Relaxed structures: Li2NbOsO6

Biaxial strain was applied to Li2NbOsO6 in the (0001) plane. Positive strain is tensile. The atoms and the rest of the lattice relaxed, so that the only stress is the imposed one.

Li2NbOsO6 (R3), spin-polarized, relaxed in PBE (VASP):
{"group": "R3", "cell": {"a": 5.168, "c": 13.721}, "sites": [["Li", "3a", 0, 0, 0.2179], ["Li", "3a", 0, 0, 0.7153], ["Nb", "3a", 0, 0, 0.4972], ["O", "9b", 0.0013, 0.3822, 0.253], ["O", "9b", 0.008, 0.6237, 0.752], ["Os", "3a", 0, 0, 0.9989]]}

Li2NbOsO6 (R3), -0.8% biaxial strain in the (0001) plane, spin-polarized, relaxed in PBE (VASP):
{"group": "R3", "cell": {"a": 5.127, "c": 13.81}, "sites": [["Li", "3a", 0, 0, 0.2164], ["Li", "3a", 0, 0, 0.7126], ["Nb", "3a", 0, 0, 0.4973], ["O", "9b", 0.0018, 0.3799, 0.2536], ["O", "9b", 0.0083, 0.6266, 0.7527], ["Os", "3a", 0, 0, 0.9993]]}

Li2NbOsO6 (R3), -1.6% biaxial strain in the (0001) plane, spin-polarized, relaxed in PBE (VASP):
{"group": "R3", "cell": {"a": 5.085, "c": 13.899}, "sites": [["Li", "3a", 0, 0, 0.2897], ["Li", "3a", 0, 0, 0.7852], ["Nb", "3a", 0, 0, 0.5025], ["O", "9b", 0.0442, 0.3355, 0.0792], ["O", "9b", 0.0458, 0.7038, 0.5801], ["Os", "3a", 0, 0, 0.0004]]}

Li2NbOsO6 (R3), -2.4% biaxial strain in the (0001) plane, spin-polarized, relaxed in PBE (VASP):
{"group": "R3", "cell": {"a": 5.044, "c": 13.989}, "sites": [["Li", "3a", 0, 0, 0.213], ["Li", "3a", 0, 0, 0.7081], ["Nb", "3a", 0, 0, 0.4977], ["O", "9b", 0.0025, 0.3753, 0.2547], ["O", "9b", 0.0091, 0.6324, 0.7538], ["Os", "3a", 0, 0, 0]]}

Li2NbOsO6 (R3), -2.4% biaxial strain in the (0001) plane, other dimensions held, spin-polarized, relaxed in PBE (VASP):
{"group": "R3", "cell": {"a": 5.044, "c": 13.721}, "sites": [["Li", "3a", 0, 0, 0.2125], ["Li", "3a", 0, 0, 0.7093], ["Nb", "3a", 0, 0, 0.4976], ["O", "9b", 0.0029, 0.3724, 0.2546], ["O", "9b", 0.0097, 0.6359, 0.7538], ["Os", "3a", 0, 0, 0.9998]]}
